Relaxed structures: ZrTi2InB

In ZrTi2InB, one Zr atom in 6 was replaced by Nb or Hf. All runs used one cell of 30 atoms, in which the atoms and the lattice relaxed.

ZrTi2InB (P2/m), relaxed in r2SCAN (VASP):
{"group": "P2/m", "cell": {"a": 4.367, "b": 4.367, "c": 4.598, "beta": 90.06}, "sites": [["B", "1c", 0, 0, 0.5], ["In", "1e", 0.5, 0.5, 0], ["Ti", "1f", 0, 0.5, 0.5], ["Ti", "1g", 0.5, 0, 0.5], ["Zr", "1a", 0, 0, 0]]}

ZrTi2InB (P2/m), relaxed in PBEsol (VASP):
{"group": "P2/m", "cell": {"a": 4.33, "b": 4.33, "c": 4.559, "beta": 90.06}, "sites": [["B", "1c", 0, 0, 0.5], ["In", "1e", 0.5, 0.5, 0], ["Ti", "1f", 0, 0.5, 0.5], ["Ti", "1g", 0.5, 0, 0.5], ["Zr", "1a", 0, 0, 0]]}

ZrTi2InB (P2/m), relaxed in GAM (VASP):
{"group": "P2/m", "cell": {"a": 4.352, "b": 4.353, "c": 4.566, "beta": 90.04}, "sites": [["B", "1c", 0, 0, 0.5], ["In", "1e", 0.5, 0.5, 0], ["Ti", "1f", 0, 0.5, 0.5], ["Ti", "1g", 0.5, 0, 0.5], ["Zr", "1a", 0, 0, 0]]}

Nb substituting for Zr in ZrTi2InB (P2/m), 1 in 6, relaxed in r2SCAN (VASP):
{"group": "C2/m", "cell": {"a": 12.626, "b": 8.715, "c": 10.115, "beta": 110.81}, "sites": [["B", "4i", 0.0813, 0, 0.8376], ["B", "4i", 0.0836, 0.5, 0.8331], ["B", "4i", 0.2492, 0, 0.501], ["In", "4h", 0, 0.2486, 0.5], ["In", "8j", 0.1659, 0.2473, 0.1653], ["Nb", "2a", 0, 0, 0], ["Ti", "4f", 0.25, 0.25, 0.5], ["Ti", "4i", 0.0838, 0, 0.3319], ["Ti", "4i", 0.0838, 0.5, 0.332], ["Ti", "4i", 0.2494, 0, 0.0013], ["Ti", "8j", 0.0826, 0.2498, 0.8351], ["Zr", "2b", 0, 0.5, 0], ["Zr", "4i", 0.1647, 0.5, 0.6644], ["Zr", "4i", 0.1662, 0, 0.6697]]}

Nb substituting for Zr in ZrTi2InB (P2/m), 1 in 6, relaxed in PBEsol (VASP):
{"group": "C2/m", "cell": {"a": 12.522, "b": 8.641, "c": 10.032, "beta": 110.83}, "sites": [["B", "4i", 0.0813, 0, 0.8376], ["B", "4i", 0.0837, 0.5, 0.8332], ["B", "4i", 0.2491, 0, 0.5009], ["In", "4h", 0, 0.2484, 0.5], ["In", "8j", 0.1658, 0.247, 0.1651], ["Nb", "2a", 0, 0, 0], ["Ti", "4f", 0.25, 0.25, 0.5], ["Ti", "4i", 0.0837, 0, 0.3321], ["Ti", "4i", 0.0838, 0.5, 0.332], ["Ti", "4i", 0.2495, 0, 0.0012], ["Ti", "8j", 0.0827, 0.2498, 0.8349], ["Zr", "2b", 0, 0.5, 0], ["Zr", "4i", 0.1647, 0.5, 0.6642], ["Zr", "4i", 0.1666, 0, 0.67]]}

Nb substituting for Zr in ZrTi2InB (P2/m), 1 in 6, relaxed in GAM (VASP):
{"group": "C2/m", "cell": {"a": 12.562, "b": 8.683, "c": 10.056, "beta": 110.68}, "sites": [["B", "4i", 0.0814, 0, 0.8375], ["B", "4i", 0.0837, 0.5, 0.8331], ["B", "4i", 0.2489, 0, 0.5008], ["In", "4h", 0, 0.2481, 0.5], ["In", "8j", 0.1656, 0.2467, 0.1649], ["Nb", "2a", 0, 0, 0], ["Ti", "4f", 0.25, 0.25, 0.5], ["Ti", "4i", 0.0835, 0, 0.3319], ["Ti", "4i", 0.0837, 0.5, 0.3323], ["Ti", "4i", 0.2496, 0, 0.0007], ["Ti", "8j", 0.0828, 0.2497, 0.8345], ["Zr", "2b", 0, 0.5, 0], ["Zr", "4i", 0.1649, 0.5, 0.6643], ["Zr", "4i", 0.167, 0, 0.6704]]}

Hf substituting for Zr in ZrTi2InB (P2/m), 1 in 6, relaxed in r2SCAN (VASP):
{"group": "C2/m", "cell": {"a": 12.67, "b": 8.73, "c": 10.156, "beta": 111.0}, "sites": [["B", "4i", 0.0826, 0, 0.8348], ["B", "4i", 0.0835, 0.5, 0.8333], ["B", "4i", 0.2497, 0, 0.5003], ["Hf", "2a", 0, 0, 0], ["In", "4h", 0, 0.2492, 0.5], ["In", "8j", 0.1665, 0.2492, 0.1663], ["Ti", "4f", 0.25, 0.25, 0.5], ["Ti", "4i", 0.0836, 0.5, 0.3329], ["Ti", "4i", 0.0838, 0, 0.3323], ["Ti", "4i", 0.2495, 0, 0.0007], ["Ti", "8j", 0.0829, 0.2498, 0.8342], ["Zr", "2b", 0, 0.5, 0], ["Zr", "4i", 0.1657, 0.5, 0.6655], ["Zr", "4i", 0.1667, 0, 0.6677]]}

Hf substituting for Zr in ZrTi2InB (P2/m), 1 in 6, relaxed in PBEsol (VASP):
{"group": "C2/m", "cell": {"a": 12.567, "b": 8.657, "c": 10.073, "beta": 111.01}, "sites": [["B", "4i", 0.0827, 0, 0.8345], ["B", "4i", 0.0835, 0.5, 0.8334], ["B", "4i", 0.2497, 0, 0.5002], ["Hf", "2a", 0, 0, 0], ["In", "4h", 0, 0.2491, 0.5], ["In", "8j", 0.1666, 0.2492, 0.1664], ["Ti", "4f", 0.25, 0.25, 0.5], ["Ti", "4i", 0.0836, 0.5, 0.3329], ["Ti", "4i", 0.0837, 0, 0.3324], ["Ti", "4i", 0.2496, 0, 0.0006], ["Ti", "8j", 0.0829, 0.2498, 0.8341], ["Zr", "2b", 0, 0.5, 0], ["Zr", "4i", 0.1657, 0.5, 0.6655], ["Zr", "4i", 0.1667, 0, 0.6676]]}

Hf substituting for Zr in ZrTi2InB (P2/m), 1 in 6, relaxed in GAM (VASP):
{"group": "C2/m", "cell": {"a": 12.605, "b": 8.701, "c": 10.097, "beta": 110.83}, "sites": [["B", "4i", 0.0828, 0, 0.8343], ["B", "4i", 0.0835, 0.5, 0.8334], ["B", "4i", 0.2497, 0, 0.5002], ["Hf", "2a", 0, 0, 0], ["In", "4h", 0, 0.2492, 0.5], ["In", "8j", 0.1668, 0.2495, 0.1664], ["Ti", "4f", 0.25, 0.25, 0.5], ["Ti", "4i", 0.0836, 0.5, 0.333], ["Ti", "4i", 0.0838, 0, 0.3322], ["Ti", "4i", 0.2495, 0, 0.0005], ["Ti", "8j", 0.0827, 0.2498, 0.834], ["Zr", "2b", 0, 0.5, 0], ["Zr", "4i", 0.1658, 0.5, 0.6656], ["Zr", "4i", 0.1666, 0, 0.6674]]}
